Crystal record: Ni2MoO6 (P42/mnm)

The starting structure is that of Rh2MoO6 (P42/mnm), with Rh replaced by Ni.

VASP relaxed the atoms and the lattice in PBE+U, with PBE PAW potentials (O, Ni_pv, Mo_pv), a 520 eV cutoff, Gaussian smearing of 0.05 eV, U = 6.2 eV on Ni d, U = 4.38 eV on Mo d and 5×5×3 k-points along the computed cell's own vectors. r2SCAN was run once at that geometry, with no U, from the same starting spins. The spins are collinear and spin–orbit coupling is left out, so no moment has an orbital part. An atom's moment is the part within a sphere round it, so the atoms' moments needn't add up to the cell's. In a test, such moments on V to Ni lay typically 0.2 to 0.4 μB from measured ordered moments. In a test, a search of spin orders like the one below ended with antiparallel spins for three in four known antiferromagnets, and with parallel ones for seven in eight ferromagnets.

Computing times, on virtual CPUs of a shared Intel Xeon server
Method | k-points | Work | Runs | Total CPU time
PBE+U (VASP) | 5×5×3 | 1 cell of 18 atoms, relaxed | 12 | 2.6 h
r2SCAN (VASP) | 5×5×3 | 1 cell of 18 atoms, fixed geometry | 1 | 16 min
A total includes any relaxation, mostly from another method's geometry, and further runs for band edges, spin states, other properties or references, whose cells and meshes can differ.

In a metal, r2SCAN tends to overstate moments. The PBE+U formation energy is against the pure elements, each relaxed by the same method but with no U on Ni or Mo. It includes the fitted corrections of Wang et al. (2021) that the Materials Project uses: −0.687 eV for each O, −2.541 eV for each Ni and −3.202 eV for each Mo. In a test on known compounds, such values lay typically 0.05 eV per atom from measured enthalpies, and over 0.18 in one case of ten. It doesn't show whether the crystal is stable against other compounds.

Property | Method and value
Net spin moment of the 18-atom cell | PBE+U gives 4.01 μB, r2SCAN gives 4.00 μB
Formation energy | PBE+U gives −1.365 eV/atom
Volume | PBE+U gives 10.54 Å³ per atom

In PBE+U the state given has parallel spins, and no gap or one of under 0.1 eV. Its spins started with sizes of 3 μB on Ni and 1 μB on Mo. The crystal was first relaxed from a start with parallel spins, and two other patterns of signs were then tried at that geometry. The first state is the one given. The nearest other had antiparallel spins that cancel, and lay 154 meV per atom of Ni above it. An order that wasn't tried may lie lower. The relaxation kept the symmetry of the atoms and their starting spins. Any distortions of under 0.02 Å were then averaged out.

The crystal is tetragonal (P42/mnm). Its 18-atom cell in extended XYZ format, in Å:
18
Lattice="4.6299 0 0 0 4.6299 0 0 0 8.8545" pbc="T T T"
O 3.205 3.205 5.855
O 1.425 1.425 5.855
O 3.205 3.205 3
O 0.89 3.74 1.427
O 3.74 0.89 1.427
O 3.74 0.89 7.427
O 1.396 1.396 0
O 0.919 3.711 4.427
O 3.711 0.919 4.427
O 3.234 3.234 0
O 1.425 1.425 3
O 0.89 3.74 7.427
Ni 2.315 2.315 7.384
Ni 0 0 2.957
Ni 2.315 2.315 1.471
Ni 0 0 5.898
Mo 0 0 0
Mo 2.315 2.315 4.427

Spin moments in μB, in the same order of atoms:
PBE+U: −0.15 −0.15 −0.15 −0.15 −0.15 −0.15 −0.21 −0.21 −0.21 −0.21 −0.15 −0.15 1.46 1.46 1.46 1.46 0.28 0.28
r2SCAN: −0.04 −0.04 −0.04 −0.04 −0.04 −0.04 −0.05 −0.05 −0.05 −0.05 −0.04 −0.04 1.04 1.04 1.04 1.04 0.20 0.20